Relaxed structures: Rb3Mn2Cl7

The amount of O in Rb3Mn2Cl7 was varied, by putting it in place of one Cl atom (site 3 of 3) in cells of 24 and 12 atoms. In each cell the atoms and the lattice relaxed.

Rb3Mn2Cl7 (I4/mmm), spin-polarized, relaxed in PBE (Quantum ESPRESSO):
{"group": "I4/mmm", "cell": {"a": 5.114, "c": 26.447}, "sites": [["Cl", "2b", 0, 0, 0.5], ["Cl", "4e", 0, 0, 0.308], ["Cl", "8g", 0, 0.5, 0.0949], ["Mn", "4e", 0, 0, 0.4022], ["Rb", "2a", 0, 0, 0], ["Rb", "4e", 0, 0, 0.1814]]}

O substituting for Cl (site 3 of 3) in Rb3Mn2Cl7 (I4/mmm), 7.14% O, spin-polarized, relaxed in PBE (Quantum ESPRESSO):
{"group": "Cmmm", "cell": {"a": 7.283, "b": 24.996, "c": 7.278}, "sites": [["Cl", "2b", 0, 0.5, 0], ["Cl", "4i", 0, 0.3077, 0], ["Cl", "4j", 0, 0.1815, 0.5], ["Cl", "16r", 0.2497, 0.0893, 0.2516], ["Mn", "4i", 0, 0.4037, 0], ["Mn", "4j", 0, 0.0752, 0.5], ["O", "2d", 0, 0, 0.5], ["Rb", "2a", 0, 0, 0], ["Rb", "2c", 0, 0.5, 0.5], ["Rb", "4i", 0, 0.1766, 0], ["Rb", "4j", 0, 0.3178, 0.5]]}

O substituting for Cl (site 3 of 3) in Rb3Mn2Cl7 (I4/mmm), 14.3% O, spin-polarized, relaxed in PBE (Quantum ESPRESSO):
{"group": "I4/mmm", "cell": {"a": 5.153, "c": 23.981}, "sites": [["Cl", "4e", 0, 0, 0.3178], ["Cl", "8g", 0, 0.5, 0.0857], ["Mn", "4e", 0, 0, 0.4232], ["O", "2b", 0, 0, 0.5], ["Rb", "2a", 0, 0, 0], ["Rb", "4e", 0, 0, 0.1792]]}
